Computed properties of Ca2TeCl2 (P-3m1)

The starting structure is a calculated one from the Alexandria database (agm005897518).

How was it computed?
The geometry is from r2SCAN+D3(BJ) (VASP, 450 eV cutoff) under symmetry constraints. Values from the hybrid HSE06+D3(BJ) (VASP) and rev-vdW-DF2 (VASP) follow a separate relaxation.

Computing times, on virtual CPUs of a shared Intel Xeon server
Method | k-points | One run
r2SCAN+D3(BJ) (VASP) | 10×10×5 | 2.8 min on 1 CPU
rev-vdW-DF2 (VASP) | 10×10×5 | 96 s on 1 CPU
r2SCAN+rVV10 (VASP) | 10×10×5 | 3.8 min on 2 CPUs
DD-r2SCANH (VASP) | 6×6×3 | 3.9 min on 16 CPUs
HSE06+D3(BJ) (VASP) | 4×4×2 | 2.6 min on 8 CPUs
RPA@r2SCAN (VASP) | n/a | 44 min on 8 CPUs
One run is the wall time to compute the 5-atom cell from scratch, at fixed geometry with those k-points, plus any analysis of its bands, orbitals and charges, which differs between methods. One run of DD-r2SCANH (VASP) leaves out the run for its permittivity. Semilocal runs correct the energies, forces and stresses of HSE06+D3(BJ) (VASP) for a coarse k-mesh, and a single run's time leaves them out. The RPA's time for a cell covers about twenty starts of its program, on the primitive cell and several k-meshes, which count as one run.

Spin-orbit coupling is left out of the properties listed below, though the crystal holds Te. HSE06+D3(BJ) (VASP): In tests on layered crystals, this functional made a layer's own lattice about 1% too small, and put the layers about 3% too close. The HSE06+D3(BJ) k-mesh is coarse, which can put its gap about 0.05 eV off.

Where are the atoms?
The crystal is trigonal (P-3m1). Its primitive cell in POSCAR format:
Ca2TeCl2
1.0
4.4994 0 0
-2.2497 3.8966 0
0 0 7.8818
Cl Ca Te
2 2 1
Direct
0.3333 0.6667 0.6295
0.6667 0.3333 0.3705
0.3333 0.6667 0.2369
0.6667 0.3333 0.7631
0 0 0

Ca has 4 Cl at 2.80 to 3.09 and 3 Te at 3.20 Å.

What does the calculation predict?
Property | r2SCAN+D3(BJ) | HSE06+D3(BJ) | rev-vdW-DF2
Band gap (eV) | 3.10 | 3.57 | 2.60
Formation energy (eV/atom) | −2.422 | −2.349 | −2.219
Volume per atom (Å³) | 27.64 | 26.82 | 27.67
Bulk modulus (GPa) | 42 | n/a | 38
Harmonic-mean electron mass (m_e) | 0.545 | 0.474 | 0.546
Shear modulus (GPa) | 18 | n/a | 16

In r2SCAN+D3(BJ) the gap is indirect; the valence edge is mainly Te p; the conduction edge is mainly Ca d. HLE16 in the program VASP disagrees on the harmonic-mean electron mass, giving 0.919 m_e.

What is known of its stability?
At 0 K, local-orbital LDA in the program SIESTA finds no imaginary vibration at the zone centre. The RPA's numerical error is about 5 meV per atom in a crystal with a clear gap and 15 in one without, or at times three times that, so it doesn't resolve smaller differences. In RPA@r2SCAN (VASP), at the r2SCAN+D3(BJ) geometry, this crystal's formation energy from the elements is −2.357 eV/atom.